Computed properties of WMoSTe2Se (Pmn21)

This crystal was built from WMoSSe3 (Pmn21; itself made from WSe2 by substitution) by replacing 66.7% of the Se by Te in an ordered pattern.

The geometry is from PBE+D3(BJ) (VASP, 450 eV cutoff) under symmetry constraints. Single-point runs followed with the hybrid HSE06 (VASP). Values from the machine-learned potential PET-OMAD-S+D3(BJ) follow a separate relaxation.

Computing times, on virtual CPUs of a shared server
Method | k-points | One run
PBE+D3(BJ) (VASP) | 8×2×5 | not given
r2SCAN (GPAW) | 8×2×5 | 5.2 min on 8 CPUs
HSE06 (VASP) | 5×1×3 | not given
PET-OMAD-S+D3(BJ) | n/a | under 1 s on 1 CPU
One run is the wall time to compute the 12-atom cell from scratch, at fixed geometry with those k-points, plus any analysis of its bands, orbitals and charges, which differs between methods.

Spin-orbit coupling is left out of the properties listed below, though the crystal holds Te and W. The formation energy's elemental references include the S8 molecule.

The crystal is orthorhombic (Pmn21). Its primitive cell in fractional coordinates:
a, b, c = 3.353, 13.33, 5.755 Å; α, β, γ = 90°, 90°, 90°
S 0.5 0.8913 0.1995
S 0 0.1087 0.6995
Te 0.5 0.3554 0.7966
Te 0.5 0.1444 0.2031
Te 0 0.8556 0.7031
Te 0 0.6446 0.2966
Se 0.5 0.6225 0.8004
Se 0 0.3775 0.3004
Mo 0.5 0.0006 0.8676
Mo 0 0.9994 0.3676
W 0.5 0.4996 0.1327
W 0 0.5004 0.6327

Method | Band gap (eV) | Formation energy (eV/atom) | Volume per atom (Å³) | Bulk modulus (GPa)
PBE+D3(BJ) | 0.60 | −0.460 | 21.44 | n/a
HSE06 | 1.03 | n/a | n/a | n/a
PET-OMAD-S+D3(BJ) | n/a | −0.479 | 20.26 | 72

In PBE+D3(BJ) the gap is indirect; the valence edge is mainly Mo d and W d; the conduction edge is mainly Mo d and W d.

At 0 K, PET-OMAD-S+D3(BJ) finds no imaginary vibration in a supercell of 24 atoms. Its PBE+D3(BJ) energy of mixing from WMoSSe3 and WMoSTe3 in the Pmn21 structure is −17 meV/atom.